Crystal record: CaO3 (Pmm2)

This crystal was built from MgS3 (Pmm2) by replacing Mg by Ca, then replacing S by O.

We optimised the atoms and lattice with plane-wave PBEsol in VASP, keeping the symmetry. We then ran r2SCAN (VASP) on the result.

Computing times, on virtual CPUs of a shared server
Method | k-points | One run
PBEsol (VASP) | 10×8×11 | 2.3 min on 1 CPU
r2SCAN (VASP) | 10×8×11 | 9.2 min on 1 CPU
One run is the wall time to compute the 4-atom cell from scratch, at fixed geometry with those k-points, plus any analysis of its bands, orbitals and charges, which differs between methods.

A machine-learned potential finds that this structure, once disturbed, distorts and gains at least 423 meV per atom. The density of states is a broadened average over interpolated bands, and can be 20% or more from the value at the Fermi level itself. The Fermi velocity is from interpolated bands, which at times puts it 10 to 20% too low.

The crystal is orthorhombic (Pmm2). Its primitive cell in extended XYZ format, in Å:
4
Lattice="3.4993 0 0 0 3.7842 0 0 0 3.2266" pbc="T T T"
Ca 0 1.892 0.077
O 1.75 0 1.998
O 0 0 1.548
O 1.75 1.892 1.754

The machine-learned potential SevenNet-0 relaxes the crystal into a higher symmetry, or very nearly so.

Property | Method and value
Formation energy (eV/atom) | PBEsol gives −1.039
Volume per atom (Å³) | PBEsol gives 10.68
Density of states at E_F (states/eV per atom) | PBEsol gives 0.27, r2SCAN gives 0.20
Mean Fermi velocity (10⁵ m/s) | PBEsol gives 5.7, r2SCAN gives 8.2

It has no band gap in PBEsol, and the states at the Fermi level are mainly O p.